Trigonal ZrVS3Te from first principles

This crystal was derived from ZrSnS3Te (P3m1; itself made from SnS2 by substitution) by replacing Sn by Hf, then replacing Hf by V.

We optimised the atoms and lattice with plane-wave r2SCAN+rVV10 in our DFT code, keeping the symmetry. For comparison we relaxed it with rVV10 (our DFT code) and LDA (VASP).

Computing times, on virtual CPUs of a shared AMD EPYC server
Method | k-points | One run
r2SCAN+rVV10 (our DFT code) | 11×11×3 | 1.7 min on 1 CPU
rVV10 (our DFT code) | 11×11×3 | 59 s on 1 CPU
LDA (VASP) | 11×11×3 | not given
r2SCAN+rVV10+SOC (VASP) | 11×11×3 | not given
r2SCAN+rVV10 (VASP, second run) | 11×11×3 | not given
PBEsol+DMFT (w2dynamics) | 12×12×4 | not given
One run is the wall time to compute the 6-atom cell from scratch, at fixed geometry with those k-points, plus any analysis of its bands, orbitals and charges, which differs between methods. DMFT's k-points and times are for primitive cells, which can have fewer atoms, and one run covers its bands and all the iterations of its loop.

A machine-learned potential finds that this structure, once disturbed, distorts and gains at least 14 meV per atom. r2SCAN+rVV10 tends to overstate a metal's moments. The formation energy's elemental references include the S8 molecule. The density of states is a broadened average over interpolated bands, and can be 20% or more from the value at the Fermi level itself. Bulk ZrVS3Te was computed with parallel spins. At its relaxed geometry under rVV10, the lower of two antiparallel starts ends within 15 meV per magnetic atom, so the true order is left open.

The crystal is trigonal, P3m1 (No. 156), with a = 3.564 Å, c = 12.136 Å. Its sites are S 1c (2/3, 1/3, 0.2389), 1b (1/3, 2/3, 0.0246), 1b (1/3, 2/3, 0.4840); Zr 1c (2/3, 1/3, 0.6008); V 1a (0, 0, 0.1326); Te 1a (0, 0, 0.7691).

Method | Formation energy (eV/atom) | Spin moment per atom (μB) | Volume per atom (Å³) | Density of states at E_F (states/eV per atom)
r2SCAN+rVV10 | −1.172 | 0.20 | 22.25 | 0.53
rVV10 | −1.018 | 0.19 | 22.62 | 0.61
LDA | −1.031 | 0.17 | 20.25 | 0.61

It has no band gap in r2SCAN+rVV10. VdW-DF2 in the program VASP disagrees on the volume per atom, giving 24.82 Å³. The hybrid HSE06 in our DFT code has no result, as its electronic state failed the program's own checks. The hybrid HISS in our DFT code has no result, as its electronic state failed the program's own checks. Dynamical mean-field theory (PBEsol+DMFT in w2dynamics; U = 4.9 eV and J = 0.64 eV on V d; a static U of 3 eV on S p and 2 eV on Te p) describes the paramagnet at 600 K. Such results depend on U and J, and some true Mott insulators stay metals. The paramagnet is a metal whose quasiparticles are damped, so its mass enhancement is rough. It has a mass enhancement of 2.3 and unscreened d moments of up to 1.3 μB.

At 0 K, r2SCAN+rVV10 finds it unstable, with imaginary vibration at the zone centre (down to 230i cm⁻¹).